Computed properties of TiW2CrN4 (P3m1)

This crystal was built from TiW2CrN4 (P3m1; itself made from WN by substitution) by rearranging the Ti and W atoms into a pattern of space group P3m1.

How was it computed?
VASP relaxed the cell in r2SCAN, with PBE PAW potentials (N, Ti_sv, Cr, W_sv), a 520 eV cutoff, Gaussian smearing of 0.1 eV. A copy was also relaxed with PBEsol (VASP) and the machine-learned potential PET-OMat-S.

Computing times, on virtual CPUs of a shared AMD EPYC server
Method | k-points | One run
r2SCAN (VASP) | 12×12×2 | not given
r2SCAN (GPAW) | 12×12×2 | 14 min on 8 CPUs
PBEsol (VASP) | 12×12×2 | not given
v2-sregTM (VASP) | 12×12×2 | not given
HSE06 (VASP) | 7×7×1 | not given
RPA@PBEsol (VASP) | n/a | not given
PET-OMat-S | n/a | under 1 s on 1 CPU
One run is the wall time to compute the 16-atom cell from scratch, at fixed geometry with those k-points, plus any analysis of its bands, orbitals and charges, which differs between methods. The RPA's time for a cell covers about twenty starts of its program, on the primitive cell and several k-meshes, which count as one run.

The properties listed below are for a state with no moment on Cr. The density of states is a broadened average over interpolated bands, and can be 20% or more from the value at the Fermi level itself.

Where are the atoms?
The crystal is trigonal (P3m1). Its primitive cell in POSCAR format:
TiW2CrN4
1.0
2.8383 0 0
-1.4191 2.458 0
0 0 22.0557
N Ti W Cr
8 2 4 2
Direct
0.6667 0.3333 0.0067
0.6667 0.3333 0.5021
0.6667 0.3333 0.1299
0.6667 0.3333 0.6305
0.6667 0.3333 0.2459
0.6667 0.3333 0.751
0.6667 0.3333 0.3753
0.6667 0.3333 0.8751
0 0 0.3091
0 0 0.9404
0 0 0.8129
0 0 0.0681
0 0 0.5684
0 0 0.4372
0 0 0.1911
0 0 0.6906

What does the calculation predict?
Method | Formation energy (eV/atom) | Volume per atom (Å³) | Density of states within 0.4 eV of E_F (states/eV per atom)
r2SCAN | −0.714 | 9.62 | 0.52
PBEsol | −0.834 | 9.43 | 0.51
PET-OMat-S | −0.710 | 9.80 | n/a

It has no band gap in r2SCAN, and the states at the Fermi level are mainly Cr d and W d. PBEsol+DMFT in the program w2dynamics has no result, as it moved more charge than its fixed density allows.

What is known of its stability?
At 0 K, PET-OMat-S finds it unstable, with imaginary vibration at the zone centre (down to 64i cm⁻¹). In r2SCAN another ordering, of space group P-6m2, lies 68 meV/atom lower. The RPA's numerical error is about 5 meV per atom in a crystal with a clear gap and 15 in one without (40 in a magnetic metal), or at times three times that, so it doesn't resolve smaller differences. Its formation energies count from magnetic elements whose own energies can be 0.1 to 0.2 eV per atom off. Between two structures, the frozen 4f shell of W can add up to 5 meV per atom for each 1% by which their volumes differ. In RPA@PBEsol (VASP), at the r2SCAN geometry and so with some strain energy, this crystal's formation energy from the elements is −0.618 eV/atom, and another ordering, of space group P3m1, lies 43 meV/atom higher.